Relaxed structures: LaRh2P2

In LaRh2P2, one P atom in 12 (4-fold site) was replaced by As or Te. All runs used one cell of 30 atoms, in which the atoms and the lattice relaxed.

LaRh2P2 (Fmmm), relaxed in r2SCAN:
{"group": "Fmmm", "cell": {"a": 5.94, "b": 5.943, "c": 19.257}, "sites": [["La", "8i", 0, 0, 0.1254], ["P", "8f", 0.25, 0.25, 0.25], ["P", "8i", 0, 0, 0.4287], ["Rh", "8e", 0.25, 0.25, 0], ["Rh", "8i", 0, 0, 0.3039]]}

LaRh2P2 (Fmmm), relaxed in PBEsol:
{"group": "Fmmm", "cell": {"a": 5.87, "b": 5.872, "c": 19.177}, "sites": [["La", "8i", 0, 0, 0.1253], ["P", "8f", 0.25, 0.25, 0.25], ["P", "8i", 0, 0, 0.4288], ["Rh", "8e", 0.25, 0.25, 0], ["Rh", "8i", 0, 0, 0.305]]}

LaRh2P2 (Fmmm), relaxed in HSE06:
{"group": "Fmmm", "cell": {"a": 5.89, "b": 5.892, "c": 19.217}, "sites": [["La", "8i", 0, 0, 0.1264], ["P", "8f", 0.25, 0.25, 0.25], ["P", "8i", 0, 0, 0.4288], ["Rh", "8e", 0.25, 0.25, 0], ["Rh", "8i", 0, 0, 0.3039]]}

LaRh2P2 (started in Fmmm), relaxed in HISS:
{"group": "I4/mmm", "cell": {"a": 4.157, "c": 19.167}, "sites": [["La", "4e", 0, 0, 0.1272], ["P", "4d", 0, 0.5, 0.25], ["P", "4e", 0, 0, 0.4291], ["Rh", "4c", 0, 0.5, 0], ["Rh", "4e", 0, 0, 0.3036]]}

As substituting for P (4-fold site) in LaRh2P2 (Fmmm), 1 in 12, relaxed in r2SCAN:
{"group": "F222", "cell": {"a": 5.953, "b": 17.87, "c": 19.324}, "sites": [["As", "4a", 0, 0, 0], ["La", "8h", 0.25, 0.25, 0.1252], ["La", "16k", 0.2496, 0.0837, 0.8746], ["P", "4b", 0, 0, 0.5], ["P", "8f", 0, 0.1664, 0], ["P", "8f", 0, 0.1685, 0.5], ["P", "8h", 0.25, 0.25, 0.6787], ["P", "16k", 0.2482, 0.0835, 0.3209], ["Rh", "8g", 0, 0, 0.2497], ["Rh", "8h", 0.25, 0.25, 0.5542], ["Rh", "16k", 0.0002, 0.1666, 0.7502], ["Rh", "16k", 0.2426, 0.0858, 0.4445]]}

As substituting for P (4-fold site) in LaRh2P2 (Fmmm), 1 in 12, relaxed in PBEsol:
{"group": "F222", "cell": {"a": 5.884, "b": 17.662, "c": 19.235}, "sites": [["As", "4a", 0, 0, 0], ["La", "8h", 0.25, 0.25, 0.1253], ["La", "16k", 0.2496, 0.0837, 0.8746], ["P", "4b", 0, 0, 0.5], ["P", "8f", 0, 0.1665, 0], ["P", "8f", 0, 0.1685, 0.5], ["P", "8h", 0.25, 0.25, 0.6789], ["P", "16k", 0.2484, 0.0835, 0.3207], ["Rh", "8g", 0, 0, 0.2497], ["Rh", "8h", 0.25, 0.25, 0.5553], ["Rh", "16k", 0.0002, 0.1666, 0.7502], ["Rh", "16k", 0.2426, 0.0857, 0.4435]]}

As substituting for P (4-fold site) in LaRh2P2 (Fmmm), 1 in 12, relaxed in HSE06:
{"group": "F222", "cell": {"a": 5.905, "b": 17.723, "c": 19.268}, "sites": [["As", "4a", 0, 0, 0], ["La", "8h", 0.25, 0.25, 0.1242], ["La", "16k", 0.2497, 0.0837, 0.8756], ["P", "4b", 0, 0, 0.5], ["P", "8f", 0, 0.1666, 0], ["P", "8f", 0, 0.1684, 0.5], ["P", "8h", 0.25, 0.25, 0.6788], ["P", "16k", 0.2482, 0.0835, 0.3208], ["Rh", "8g", 0, 0, 0.2497], ["Rh", "8h", 0.25, 0.25, 0.5541], ["Rh", "16k", 0.0001, 0.1666, 0.7502], ["Rh", "16k", 0.2431, 0.0857, 0.4449]]}

As substituting for P (4-fold site) in LaRh2P2 (Fmmm), 1 in 12, relaxed in HISS:
{"group": "F222", "cell": {"a": 5.895, "b": 17.683, "c": 19.211}, "sites": [["As", "4b", 0, 0, 0.5], ["La", "8h", 0.25, 0.25, 0.6233], ["La", "16k", 0.2498, 0.0837, 0.3764], ["P", "4a", 0, 0, 0], ["P", "8f", 0, 0.1667, 0.5], ["P", "8f", 0, 0.1684, 0], ["P", "8h", 0.25, 0.25, 0.179], ["P", "16k", 0.2483, 0.0835, 0.8206], ["Rh", "8g", 0, 0, 0.2502], ["Rh", "8h", 0.25, 0.25, 0.0537], ["Rh", "16k", 0.0001, 0.1666, 0.2502], ["Rh", "16k", 0.2434, 0.0856, 0.9453]]}

Te substituting for P (4-fold site) in LaRh2P2 (Fmmm), 1 in 12, relaxed in r2SCAN:
{"group": "F222", "cell": {"a": 5.992, "b": 17.98, "c": 19.419}, "sites": [["La", "8h", 0.25, 0.25, 0.1262], ["La", "16k", 0.2471, 0.085, 0.628], ["P", "4b", 0, 0, 0.5], ["P", "8f", 0, 0.1685, 0], ["P", "8f", 0, 0.1708, 0.5], ["P", "8h", 0.25, 0.25, 0.6788], ["P", "16k", 0.2482, 0.0838, 0.32], ["Rh", "8g", 0, 0, 0.2492], ["Rh", "8h", 0.25, 0.25, 0.5549], ["Rh", "16k", 0.0001, 0.1666, 0.7503], ["Rh", "16k", 0.2352, 0.0891, 0.4428], ["Te", "4a", 0, 0, 0]]}

Te substituting for P (4-fold site) in LaRh2P2 (Fmmm), 1 in 12, relaxed in PBEsol:
{"group": "F222", "cell": {"a": 5.921, "b": 17.764, "c": 19.343}, "sites": [["La", "8h", 0.25, 0.25, 0.1263], ["La", "16k", 0.2477, 0.0849, 0.6278], ["P", "4b", 0, 0, 0.5], ["P", "8f", 0, 0.1684, 0], ["P", "8f", 0, 0.1708, 0.5], ["P", "8h", 0.25, 0.25, 0.679], ["P", "16k", 0.2482, 0.0838, 0.3198], ["Rh", "8g", 0, 0, 0.2493], ["Rh", "8h", 0.25, 0.25, 0.556], ["Rh", "16k", 0.0003, 0.1666, 0.7503], ["Rh", "16k", 0.2352, 0.089, 0.4414], ["Te", "4a", 0, 0, 0]]}

Te substituting for P (4-fold site) in LaRh2P2 (Fmmm), 1 in 12, relaxed in HSE06:
{"group": "F222", "cell": {"a": 5.949, "b": 17.844, "c": 19.327}, "sites": [["La", "8h", 0.25, 0.25, 0.1252], ["La", "16k", 0.2471, 0.085, 0.6271], ["P", "4b", 0, 0, 0.5], ["P", "8f", 0, 0.1686, 0], ["P", "8f", 0, 0.1707, 0.5], ["P", "8h", 0.25, 0.25, 0.6791], ["P", "16k", 0.2479, 0.0839, 0.3199], ["Rh", "8g", 0, 0, 0.2493], ["Rh", "8h", 0.25, 0.25, 0.5546], ["Rh", "16k", 0.0002, 0.1666, 0.7503], ["Rh", "16k", 0.2362, 0.0887, 0.4437], ["Te", "4a", 0, 0, 0]]}

Te substituting for P (4-fold site) in LaRh2P2 (Fmmm), 1 in 12, relaxed in HISS:
{"group": "F222", "cell": {"a": 5.934, "b": 17.795, "c": 19.281}, "sites": [["La", "8h", 0.25, 0.25, 0.1244], ["La", "16k", 0.2468, 0.0851, 0.6263], ["P", "4b", 0, 0, 0.5], ["P", "8f", 0, 0.1687, 0], ["P", "8f", 0, 0.1707, 0.5], ["P", "8h", 0.25, 0.25, 0.6791], ["P", "16k", 0.248, 0.0839, 0.3199], ["Rh", "8g", 0, 0, 0.2493], ["Rh", "8h", 0.25, 0.25, 0.5542], ["Rh", "16k", 0.0002, 0.1666, 0.7503], ["Rh", "16k", 0.2368, 0.0886, 0.4444], ["Te", "4a", 0, 0, 0]]}
